Tetragonal Ti2Si3C5 from first principles

The starting structure is that of SiC (F-43m), with 2/5 of the Si replaced by Ti in one ordered arrangement.

How was it computed?
The geometry is from r2SCAN (our DFT code, 500 eV cutoff) under symmetry constraints. Values from the hybrid HSE06 (our DFT code), PBEsol (our DFT code) and the machine-learned potential MACE-MPA-0 follow a separate relaxation.

Computing times, on virtual CPUs of a shared AMD EPYC server
Method | k-points | One run
r2SCAN (our DFT code) | 10×10×10 | 73 s on 1 CPU
r2SCAN (VASP) | 10×10×10 | not given
PBEsol (our DFT code) | 10×10×10 | 42 s on 1 CPU
r2SCAN+rVV10 (VASP) | 10×10×10 | not given
HSE06 (our DFT code) | 10×10×10 | 54 s on 12 CPUs
MACE-MPA-0 | n/a | under 1 s on 1 CPU
One run is the wall time to compute the 10-atom cell from scratch, at fixed geometry with those k-points, plus any analysis of its bands, orbitals and charges, which differs between methods.

The formation energy's elemental references include diamond-cubic C.

Where are the atoms?
Tetragonal, I-4m2 (No. 119), with a = 3.157 Å, c = 22.913 Å
C 2a (0, 0, 0), 4e (0, 0, 0.3901), 4e (0, 0, 0.2034)
Si 4f (0, 1/2, 0.1558), 2d (1/2, 0, 1/4)
Ti 4f (1/2, 0, 0.0540)

Ti has 4 C at 2.01 to 2.03 Å; Si has 4 C at 1.90 to 1.92 Å.

What does the calculation predict?
Property | r2SCAN | HSE06 | PBEsol | MACE-MPA-0
Band gap (eV) | 0.53 | 1.07 | 0.23 | n/a
Formation energy (eV/atom) | −0.279 | −0.221 | −0.143 | −0.148
Volume per atom (Å³) | 11.42 | 11.33 | 11.33 | 11.58
Bulk modulus (GPa) | n/a | n/a | 198 | 172
Harmonic-mean electron mass (m_e) | 0.454 | 0.444 | n/a | n/a
Harmonic-mean hole mass (m_e) | 0.67 | 0.65 | n/a | n/a
Shear modulus (GPa) | n/a | n/a | 84 | 69
Debye temperature from elasticity (K) | n/a | n/a | 724 | 660

In r2SCAN the gap is indirect; the valence edge is mainly C p; the conduction edge is mainly Ti d.

What is known of its stability?
At 0 K, PBEsol finds no imaginary vibration at the zone centre.